Relaxed structures: CaSn2Se3

Superlattices of CaSn2Se3 and CaSn2S3 were built with (11-20) interfaces. Each has n planes of Se and then n of S, and n was varied. Indices refer to the conventional cell of the ordered crystal (P-3m1). On the cubic axes of the simpler crystal in which Ca and Sn aren't told apart, (11-20) is of the type {110}. Each stands free: its atoms and lattice relaxed, so the two kinds of layer share one in-plane lattice. The two pure crystals are given unstrained, in the same structure.

CaSn2Se3 (P-3m1), relaxed in HSE06 (our DFT code):
{"group": "P-3m1", "cell": {"a": 4.251, "c": 10.474}, "sites": [["Ca", "1a", 0, 0, 0], ["Se", "1b", 0, 0, 0.5], ["Se", "2d", "1/3", "2/3", 0.838], ["Sn", "2d", "1/3", "2/3", 0.3331]]}

CaSn2Se3 (P-3m1), relaxed in LDA (VASP):
{"group": "P-3m1", "cell": {"a": 4.161, "c": 10.282}, "sites": [["Ca", "1a", 0, 0, 0], ["Se", "1b", 0, 0, 0.5], ["Se", "2d", "1/3", "2/3", 0.8396], ["Sn", "2d", "1/3", "2/3", 0.3325]]}

Ca2Sn4Se3S3 (P2/m), 1 + 1 superlattice, relaxed in PBEsol (our DFT code):
{"group": "P2/m", "cell": {"a": 7.152, "b": 4.129, "c": 10.194, "beta": 90.0}, "sites": [["Ca", "1a", 0, 0, 0], ["Ca", "1e", 0.5, 0.5, 0], ["S", "1c", 0, 0, 0.5], ["S", "2m", 0.333, 0, 0.8408], ["Se", "1h", 0.5, 0.5, 0.5], ["Se", "2n", 0.1664, 0.5, 0.1613], ["Sn", "2m", 0.3331, 0, 0.3328], ["Sn", "2n", 0.1667, 0.5, 0.6678]]}

Ca2Sn4Se3S3 (P2/m), 1 + 1 superlattice, relaxed in r2SCAN (our DFT code):
{"group": "P2/m", "cell": {"a": 7.231, "b": 4.174, "c": 10.3, "beta": 90.0}, "sites": [["Ca", "1a", 0, 0, 0], ["Ca", "1e", 0.5, 0.5, 0], ["S", "1c", 0, 0, 0.5], ["S", "2m", 0.3329, 0, 0.8411], ["Se", "1h", 0.5, 0.5, 0.5], ["Se", "2n", 0.1664, 0.5, 0.1614], ["Sn", "2m", 0.3328, 0, 0.333], ["Sn", "2n", 0.1668, 0.5, 0.6679]]}

Ca2Sn4Se3S3 (P2/m), 1 + 1 superlattice, relaxed in LDA (VASP):
{"group": "P2/m", "cell": {"a": 7.082, "b": 4.089, "c": 10.112, "beta": 90.0}, "sites": [["Ca", "1a", 0, 0, 0], ["Ca", "1e", 0.5, 0.5, 0], ["S", "1c", 0, 0, 0.5], ["S", "2m", 0.333, 0, 0.8417], ["Se", "1h", 0.5, 0.5, 0.5], ["Se", "2n", 0.1664, 0.5, 0.1602], ["Sn", "2m", 0.3331, 0, 0.3323], ["Sn", "2n", 0.1668, 0.5, 0.6682]]}

Ca2Sn4Se3S3 (P2/c), 2 + 2 superlattice, relaxed in PBEsol (our DFT code):
{"group": "P2/c", "cell": {"a": 10.188, "b": 8.252, "c": 7.15, "beta": 90.13}, "sites": [["Ca", "2e", 0, 0.1351, 0.75], ["Ca", "2e", 0, 0.3838, 0.25], ["S", "2f", 0.5, 0.3759, 0.25], ["S", "4g", 0.1587, 0.3767, 0.9156], ["Se", "2f", 0.5, 0.1254, 0.75], ["Se", "4g", 0.1618, 0.1256, 0.4176], ["Sn", "4g", 0.3324, 0.382, 0.5817], ["Sn", "4g", 0.3325, 0.133, 0.0842]]}

Ca2Sn4Se3S3 (P2/c), 2 + 2 superlattice, relaxed in r2SCAN (our DFT code):
{"group": "P2/c", "cell": {"a": 10.293, "b": 8.343, "c": 7.23, "beta": 90.12}, "sites": [["Ca", "2e", 0, 0.1346, 0.75], ["Ca", "2e", 0, 0.3843, 0.25], ["S", "2f", 0.5, 0.3743, 0.25], ["S", "4g", 0.1584, 0.376, 0.9157], ["Se", "2f", 0.5, 0.1264, 0.75], ["Se", "4g", 0.1619, 0.1269, 0.4175], ["Sn", "4g", 0.3323, 0.3804, 0.5811], ["Sn", "4g", 0.3328, 0.1338, 0.0844]]}

Ca2Sn4Se3S3 (P2/c), 2 + 2 superlattice, relaxed in LDA (VASP):
{"group": "P2/c", "cell": {"a": 10.106, "b": 8.171, "c": 7.08, "beta": 90.12}, "sites": [["Ca", "2e", 0, 0.135, 0.75], ["Ca", "2e", 0, 0.3837, 0.25], ["S", "2f", 0.5, 0.376, 0.25], ["S", "4g", 0.1578, 0.3766, 0.9156], ["Se", "2f", 0.5, 0.1254, 0.75], ["Se", "4g", 0.1607, 0.1255, 0.4175], ["Sn", "4g", 0.332, 0.133, 0.0841], ["Sn", "4g", 0.332, 0.3821, 0.5819]]}

CaSn2S3 (P-3m1), relaxed in LDA (VASP):
{"group": "P-3m1", "cell": {"a": 4.009, "c": 9.924}, "sites": [["Ca", "1a", 0, 0, 0], ["S", "1b", 0, 0, 0.5], ["S", "2d", "1/3", "2/3", 0.8417], ["Sn", "2d", "1/3", "2/3", 0.3317]]}
